Relaxed structures: In7GaP4As4

Biaxial strain was applied to In7GaP4As4 in the (001) plane. Positive strain is tensile. Indices refer to the conventional cell of the ordered crystal (Pmm2). On the tetragonal axes of the simpler crystal in which Ga and In aren't told apart, (001) is of the type {001}. The atoms and the rest of the lattice relaxed, so that the only stress is the imposed one.

In7GaP4As4 (Pmm2), -0.8% biaxial strain in the (001) plane, relaxed in PBE (VASP):
{"group": "Pmm2", "cell": {"a": 8.433, "b": 8.459, "c": 6.065}, "sites": [["As", "2g", 0, 0.2507, 0.0046], ["As", "2h", 0.5, 0.2615, 0.9846], ["Ga", "1d", 0.5, 0.5, 0.7404], ["In", "1a", 0, 0, 0.7412], ["In", "1b", 0, 0.5, 0.7439], ["In", "1c", 0.5, 0, 0.7415], ["In", "4i", 0.255, 0.2542, 0.259], ["P", "2e", 0.2514, 0, 0.4954], ["P", "2f", 0.2618, 0.5, 0.5139]]}

In7GaP4As4 (Pmm2), +0.8% biaxial strain in the (001) plane, relaxed in PBE (VASP):
{"group": "Pmm2", "cell": {"a": 8.569, "b": 8.595, "c": 5.961}, "sites": [["As", "2g", 0, 0.2507, 0.0048], ["As", "2h", 0.5, 0.2613, 0.9846], ["Ga", "1d", 0.5, 0.5, 0.7402], ["In", "1a", 0, 0, 0.7411], ["In", "1b", 0, 0.5, 0.7442], ["In", "1c", 0.5, 0, 0.7411], ["In", "4i", 0.2549, 0.2541, 0.259], ["P", "2e", 0.2514, 0, 0.4953], ["P", "2f", 0.2617, 0.5, 0.514]]}

In7GaP4As4 (Pmm2), +1.6% biaxial strain in the (001) plane, relaxed in PBE (VASP):
{"group": "Pmm2", "cell": {"a": 8.637, "b": 8.663, "c": 5.909}, "sites": [["As", "2g", 0, 0.2507, 0.0049], ["As", "2h", 0.5, 0.2612, 0.9846], ["Ga", "1d", 0.5, 0.5, 0.7401], ["In", "1a", 0, 0, 0.741], ["In", "1b", 0, 0.5, 0.7444], ["In", "1c", 0.5, 0, 0.7408], ["In", "4i", 0.2548, 0.2541, 0.259], ["P", "2e", 0.2513, 0, 0.4953], ["P", "2f", 0.2616, 0.5, 0.514]]}

In7GaP4As4 (Pmm2), +1.6% biaxial strain in the (001) plane, other dimensions held, relaxed in PBE (VASP):
{"group": "Pmm2", "cell": {"a": 8.637, "b": 8.663, "c": 6.016}, "sites": [["As", "2g", 0, 0.2506, 0.0048], ["As", "2h", 0.5, 0.2611, 0.9849], ["Ga", "1d", 0.5, 0.5, 0.7403], ["In", "1a", 0, 0, 0.7411], ["In", "1b", 0, 0.5, 0.745], ["In", "1c", 0.5, 0, 0.7406], ["In", "4i", 0.2548, 0.2541, 0.2589], ["P", "2e", 0.2514, 0, 0.4954], ["P", "2f", 0.2615, 0.5, 0.5137]]}
